Computed properties of Ga7PSb6 (R3m)

Ga7PSb6 was derived from Ga7AsSb6 (R3m; itself made from GaSb by substitution) by replacing As by P.

How was it computed?
r2SCAN: meta-GGA DFT (our DFT code), gave the structure
PBE: plane-wave DFT (our DFT code), relaxed for itself
PET-OMat-S: machine-learned potential, relaxed for itself

Computing times, on virtual CPUs of a shared Intel Xeon (Granite Rapids) server
Method | k-points | One run
r2SCAN (our DFT code) | 8×8×8 | 3.3 min on 8 CPUs
r2SCAN (VASP) | 8×8×8 | not given
PBE (our DFT code) | 8×8×8 | 4.8 min on 4 CPUs
r2SCAN+SOC (our DFT code) | 8×8×8 | 18 min on 8 CPUs
PET-OMat-S | n/a | under 1 s on 1 CPU
One run is the wall time to compute the 14-atom cell from scratch, at fixed geometry with those k-points, plus any analysis of its bands, orbitals and charges, which differs between methods.

The density of states is a broadened average over interpolated bands, and can be 20% or more from the value at the Fermi level itself. The formation energy's elemental references include orthorhombic P.

Where are the atoms?
The crystal is trigonal (R3m). Its primitive cell in POSCAR format:
Ga7PSb6
1.0
4.2738 0 0
2.1369 -3.7012 0
-2.1369 -1.2337 -24.4106
Ga P Sb
7 1 6
Direct
0.0021 0.999 0.0031
0.4327 0.2837 0.149
0.8635 0.5682 0.2953
0.2793 0.8604 0.4189
0.71 0.145 0.5649
0.1406 0.4297 0.711
0.5714 0.7143 0.857
0.2147 0.8926 0.3221
0.3603 0.3199 0.0404
0.7908 0.6046 0.1862
0.6378 0.1811 0.4566
0.0683 0.4658 0.6025
0.499 0.7505 0.7485
0.9297 0.0352 0.8945

What does the calculation predict?
Property | Method and value
Formation energy (eV/atom) | r2SCAN gives −0.236, PBE gives −0.166, PET-OMat-S gives −0.147
Volume per atom (Å³) | r2SCAN gives 27.58, PBE gives 28.65, PET-OMat-S gives 28.67
Bulk modulus (GPa) | PET-OMat-S gives 46
Density of states within 0.4 eV of E_F (states/eV per atom) | r2SCAN gives 0.03, PBE gives 0.06

It has no band gap in r2SCAN, and the states at the Fermi level are mainly Sb p and Ga p.

What is known of its stability?
At 0 K, PET-OMat-S finds no imaginary vibration in a supercell of 56 atoms.